Relaxed structures: Ag12InAl3

One point defect at a time was put into Ag12InAl3: Ag vacancy (site 4 of 5); Al interstitial; N interstitial. The perfect cell has 32 atoms. Its lattice was held, and the atoms relaxed.

A neutral Ag vacancy (site 4 of 5) in Ag12InAl3 (P4/mmm), 32-atom cell, relaxed in r2SCAN:
31
Lattice="4.0671 4.0671 0 4.0671 -4.0671 0 0 4.0671 -16.5334" pbc="T T T"
Ag 4.067 4.1 -16.512
Ag 4.067 8.102 -16.512
In 2.086 2.034 -16.443
In 6.048 2.034 -16.443
Ag 2.034 4.067 -14.343
Ag 6.101 4.067 -14.343
Ag 4.067 6.101 -14.305
Ag 4.067 0.123 -12.381
Al 1.982 2.034 -12.358
Al 6.153 2.034 -12.358
Ag 4.067 3.944 -12.381
Ag 4.067 2.034 -10.312
Ag 2.034 4.067 -10.313
Ag 6.101 4.067 -10.313
Ag 4.067 6.101 -10.335
Ag 4.067 0.012 -8.279
Al 2.037 2.034 -8.281
Al 6.097 2.034 -8.281
Ag 4.067 4.055 -8.279
Ag 4.067 -2.034 -6.272
Ag 2.034 0 -6.243
Ag 6.101 0 -6.243
Ag 4.067 2.034 -6.215
Ag 4.067 -0.028 -4.208
Al 2.028 2.034 -4.2
Al 6.106 2.034 -4.2
Ag 4.067 4.095 -4.208
Ag 2.034 0 -2.184
Ag 6.101 0 -2.184
Ag 4.067 2.034 -2.194
Ag 4.067 -2.034 -2.128

A neutral Ag vacancy (site 4 of 5) in Ag12InAl3 (P4/mmm), 32-atom cell, relaxed in PBEsol:
31
Lattice="4.033 4.033 0 4.033 -4.033 0 0 4.033 -16.3551" pbc="T T T"
In 2.081 2.017 -16.265
In 5.985 2.017 -16.265
Ag 4.033 4.077 -16.335
Ag 4.033 8.022 -16.335
Ag 2.017 4.033 -14.197
Ag 6.05 4.033 -14.197
Ag 4.033 6.05 -14.16
Ag 4.033 0.105 -12.25
Ag 4.033 3.928 -12.25
Al 1.984 2.017 -12.237
Al 6.082 2.017 -12.237
Ag 4.033 2.017 -10.209
Ag 2.017 4.033 -10.207
Ag 6.05 4.033 -10.207
Ag 4.033 6.05 -10.222
Ag 4.033 0.014 -8.191
Al 2.019 2.017 -8.191
Al 6.047 2.017 -8.191
Ag 4.033 4.019 -8.191
Ag 4.033 -2.017 -6.202
Ag 2.017 0 -6.173
Ag 6.05 0 -6.173
Ag 4.033 2.017 -6.146
Ag 4.033 -0.028 -4.157
Ag 4.033 4.061 -4.157
Al 2.013 2.017 -4.147
Al 6.053 2.017 -4.147
Ag 4.033 2.017 -2.167
Ag 4.033 -2.017 -2.098
Ag 2.017 0 -2.147
Ag 6.05 0 -2.147

A neutral Al interstitial in Ag12InAl3 (P4/mmm), 32-atom cell, relaxed in r2SCAN:
33
Lattice="4.0671 4.0671 0 4.0671 -4.0671 0 0 4.0671 -16.5334" pbc="T T T"
Ag 7.627 4.067 -16.169
Al 4.909 4.067 -15.243
Ag 2.325 4.067 -14.498
Ag 4.349 1.901 -14.049
Ag 4.349 6.233 -14.049
Ag 6.505 4.067 -13.464
Ag 4.055 4.067 -12.204
Ag 4.622 0 -12.006
Al 6.344 1.941 -12.033
Al 2.277 2.127 -12.033
Ag 6.257 4.067 -10.36
Ag 4.249 2.057 -10.146
Ag 4.249 6.077 -10.146
Ag 2.245 4.067 -9.908
Ag 4.013 0 -8.249
Al 2.14 1.971 -8.21
Al 6.207 2.096 -8.21
Ag 4.331 4.067 -8.158
Ag 6.109 0 -6.469
Ag 4.098 -2.012 -6.269
Ag 4.098 2.012 -6.269
Ag 2.083 0 -6.089
Al 6.055 1.965 -4.353
Al 1.988 2.102 -4.353
Ag 3.834 4.067 -4.406
Ag 4.198 0 -4.263
Ag 1.857 0 -2.698
Ag 3.936 -2.126 -2.409
Ag 3.936 2.126 -2.409
Ag 6.043 0 -2.137
Ag 3.618 0 -0.727
In 5.739 -2.21 -0.18
In 5.739 2.21 -0.18

A neutral Al interstitial in Ag12InAl3 (P4/mmm), 32-atom cell, relaxed in PBEsol:
33
Lattice="4.033 4.033 0 4.033 -4.033 0 0 4.033 -16.3551" pbc="T T T"
Ag 7.605 4.033 -16.021
Al 4.813 4.033 -15.059
Ag 2.274 4.033 -14.335
Ag 4.285 1.877 -13.915
Ag 4.285 6.189 -13.915
Ag 6.441 4.033 -13.344
Ag 4.02 4.033 -12.083
Ag 4.561 0 -11.875
Al 6.277 1.92 -11.924
Al 2.244 2.113 -11.924
Ag 6.198 4.033 -10.256
Ag 4.204 2.044 -10.042
Ag 4.204 6.022 -10.042
Ag 2.221 4.033 -9.808
Ag 3.976 0 -8.163
Al 2.118 1.956 -8.12
Al 6.151 2.078 -8.12
Ag 4.293 4.033 -8.069
Ag 6.057 0 -6.394
Ag 4.065 -1.993 -6.196
Ag 4.065 1.993 -6.196
Ag 2.068 0 -6.016
Ag 3.807 4.033 -4.356
Al 6.01 1.947 -4.29
Al 1.977 2.086 -4.29
Ag 4.166 0 -4.202
Ag 1.849 0 -2.664
Ag 3.92 -2.121 -2.365
Ag 3.92 2.121 -2.365
Ag 6.004 0 -2.106
Ag 3.613 0 -0.74
In 5.741 -2.177 -0.16
In 5.741 2.177 -0.16

A neutral N interstitial in Ag12InAl3 (P4/mmm), 32-atom cell, relaxed in r2SCAN:
33
Lattice="4.0671 4.0671 0 4.0671 -4.0671 0 0 4.0671 -16.5334" pbc="T T T"
Ag 4.129 2.034 -14.644
Ag 4.129 6.101 -14.566
Ag 2.095 4.067 -14.347
Ag 6.162 4.067 -14.347
Ag 4.129 -0.386 -12.319
Al 2.278 2.034 -12.326
N 4.129 2.034 -12.337
Al 5.98 2.034 -12.326
Ag 4.129 4.453 -12.319
Ag 2.095 4.067 -10.276
Ag 6.162 4.067 -10.276
Ag 4.129 6.101 -10.074
Ag 4.129 2.034 -10.015
Ag 4.129 -0.016 -8.171
Al 2.092 2.034 -8.174
Al 6.165 2.034 -8.174
Ag 4.129 4.084 -8.171
Ag 4.129 -2.034 -6.197
Ag 2.095 0 -6.188
Ag 6.162 0 -6.188
Ag 4.129 2.034 -6.195
Ag 4.129 0 -4.215
Al 2.095 2.034 -4.208
Al 6.162 2.034 -4.208
Ag 4.129 4.068 -4.215
Ag 4.129 -2.034 -2.238
Ag 2.095 0 -2.238
Ag 6.162 0 -2.238
Ag 4.129 2.034 -2.236
In 2.092 -2.034 -0.096
Ag 0.062 -0.012 -0.093
Ag 4.129 0.012 -0.093
In 2.098 2.034 -0.096

A neutral N interstitial in Ag12InAl3 (P4/mmm), 32-atom cell, relaxed in PBEsol:
33
Lattice="4.033 4.033 0 4.033 -4.033 0 0 4.033 -16.3551" pbc="T T T"
Ag 4.094 2.017 -14.473
Ag 4.094 6.05 -14.395
Ag 2.078 4.033 -14.204
Ag 6.111 4.033 -14.204
Ag 4.094 -0.342 -12.191
Al 2.223 2.017 -12.201
N 4.094 2.017 -12.207
Al 5.966 2.017 -12.201
Ag 4.094 4.375 -12.191
Ag 2.078 4.033 -10.168
Ag 6.111 4.033 -10.168
Ag 4.094 6.05 -9.989
Ag 4.094 2.017 -9.924
Ag 4.094 -0.019 -8.087
Al 2.075 2.017 -8.092
Al 6.114 2.017 -8.092
Ag 4.094 4.052 -8.087
Ag 4.094 -2.017 -6.129
Ag 2.078 0 -6.119
Ag 6.111 0 -6.119
Ag 4.094 2.017 -6.133
Ag 4.094 0.001 -4.165
Al 2.078 2.017 -4.154
Al 6.111 2.017 -4.154
Ag 4.094 4.032 -4.165
Ag 4.094 -2.017 -2.201
Ag 2.078 0 -2.206
Ag 6.111 0 -2.206
Ag 4.094 2.017 -2.199
In 2.075 -2.017 -0.09
Ag 0.061 -0.013 -0.086
Ag 4.094 0.013 -0.086
In 2.08 2.017 -0.09
